Computed properties of Tl2ZnSiS4 (C2/m)

This crystal was derived from Tl2ZnTiS4 (C2/m; itself made from TlBiSe2 by substitution) by replacing Ti by Si.

We optimised the atoms and lattice with plane-wave PBE in VASP, keeping the symmetry. For comparison we relaxed it with the machine-learned potential MACE-MPA-0.

Computing times, on virtual CPUs of a shared server
Method | k-points | One run
PBE (VASP) | 7×7×4 | 4.5 min on 2 CPUs
MACE-MPA-0 | n/a | under 1 s on 1 CPU
One run is the wall time to compute the 8-atom cell from scratch, at fixed geometry with those k-points, plus any analysis of its bands, orbitals and charges, which differs between methods.

The cell's proportions changed by 26% as it relaxed. Spin-orbit coupling is left out of the properties listed below, though the crystal holds Tl. The formation energy's elemental references include the S8 molecule. In PBE, the conduction edge lies off the points of symmetry and was only roughly located, which at times puts the electron mass 10% or more off. In PBE, the valence edge lies off the points of symmetry and was only roughly located, which at times puts the hole mass 10% or more off.

The crystal is monoclinic, C2/m (No. 12), with a = 17.363 Å, b = 3.543 Å, c = 6.217 Å, β = 98.0°. Its sites are S 4i (0.0758, 0, 0.375), 4i (0.4241, 0, 0.166); Si 2d (0, 1/2, 1/2); Zn 2a (0, 0, 0); Tl 4i (0.2003, 0, 0.741). Tl has 3 S at 2.91 Å; Zn has 6 S at 2.51 Å; Si has 6 S at 2.30 to 2.40 Å.

Band gap (eV): PBE gives 0.77
Formation energy (eV/atom): PBE gives −0.433, MACE-MPA-0 gives −0.423
Volume per atom (Å³): PBE gives 23.67, MACE-MPA-0 gives 23.04
Bulk modulus (GPa): MACE-MPA-0 gives 27
Harmonic-mean electron mass (m_e): PBE gives 0.408
Harmonic-mean hole mass (m_e): PBE gives 0.75

In PBE the gap is indirect; the valence edge is mainly S p; the conduction edge is mainly Tl p.

At 0 K, MACE-MPA-0 finds no imaginary vibration in a supercell of 64 atoms.